Relaxed structures: Mg4VPAs6

In Mg4VPAs6, every P atom was replaced by Nb, Sb or Ta. Each began in the structure of Mg4VPAs6, and the atoms and the lattice relaxed within its symmetry.

Mg4NbVAs6 (Cm), relaxed in PBEsol (doubtful: it relaxed to a cell whose proportions differ from the given one's by over 8%):
{"group": "Cm", "cell": {"a": 7.52, "b": 13.972, "c": 5.154, "beta": 90.31}, "sites": [["As", "2a", 0.1728, 0.5, 0.4651], ["As", "2a", 0.3147, 0, 0.9713], ["As", "4b", 0.2127, 0.1476, 0.5717], ["As", "4b", 0.2926, 0.3437, 0.0682], ["Mg", "4b", 0.1443, 0.1712, 0.0749], ["Mg", "4b", 0.357, 0.3261, 0.572], ["Nb", "2a", 0.1448, 0.5, 0.9511], ["V", "2a", 0.3544, 0, 0.4513]]}

Mg4VSbAs6 (Cm), relaxed in PBEsol:
{"group": "Cm", "cell": {"a": 7.367, "b": 12.471, "c": 6.8, "beta": 90.85}, "sites": [["As", "2a", 0.1627, 0.5, 0.1312], ["As", "2a", 0.3597, 0, 0.6071], ["As", "4b", 0.1648, 0.1711, 0.0922], ["As", "4b", 0.3257, 0.3513, 0.5722], ["Mg", "4b", 0.17, 0.1686, 0.4785], ["Mg", "4b", 0.3331, 0.3396, 0.9565], ["Sb", "2a", 0.3295, 0, 0.9927], ["V", "2a", 0.161, 0.5, 0.4828]]}

Mg4TaVAs6 (Cm), relaxed in PBEsol:
{"group": "Cm", "cell": {"a": 7.351, "b": 12.479, "c": 6.637, "beta": 90.11}, "sites": [["As", "2a", 0.1547, 0.5, 0.1358], ["As", "2a", 0.3567, 0, 0.6152], ["As", "4b", 0.1679, 0.1578, 0.0764], ["As", "4b", 0.326, 0.3492, 0.571], ["Mg", "4b", 0.1711, 0.1666, 0.4737], ["Mg", "4b", 0.3266, 0.3362, 0.9689], ["Ta", "2a", 0.3429, 0, 0.9886], ["V", "2a", 0.1625, 0.5, 0.4932]]}

Mg4VSbAs6 (Cm), held on the lattice of Mg4VPAs6, relaxed in r2SCAN:
{"group": "Cm", "cell": {"a": 7.164, "b": 12.293, "c": 6.735, "beta": 90.73}, "sites": [["As", "2a", 0.1702, 0.5, 0.1267], ["As", "2a", 0.3521, 0, 0.6072], ["As", "4b", 0.1685, 0.1712, 0.0939], ["As", "4b", 0.3216, 0.3494, 0.5772], ["Mg", "4b", 0.1662, 0.1687, 0.4757], ["Mg", "4b", 0.3367, 0.338, 0.9568], ["Sb", "2a", 0.3322, 0, 0.9916], ["V", "2a", 0.1596, 0.5, 0.4799]]}

Mg4VSbAs6 (Cm), held on the lattice of Mg4VPAs6, relaxed in PBEsol:
{"group": "Cm", "cell": {"a": 7.152, "b": 12.232, "c": 6.723, "beta": 90.81}, "sites": [["As", "2a", 0.1547, 0.5, 0.1375], ["As", "2a", 0.3637, 0, 0.617], ["As", "4b", 0.1483, 0.1739, 0.0936], ["As", "4b", 0.345, 0.3523, 0.5684], ["Mg", "4b", 0.1902, 0.1706, 0.4752], ["Mg", "4b", 0.3161, 0.3413, 0.9478], ["Sb", "2a", 0.3153, 0, 0.9992], ["V", "2a", 0.1671, 0.5, 0.4888]]}
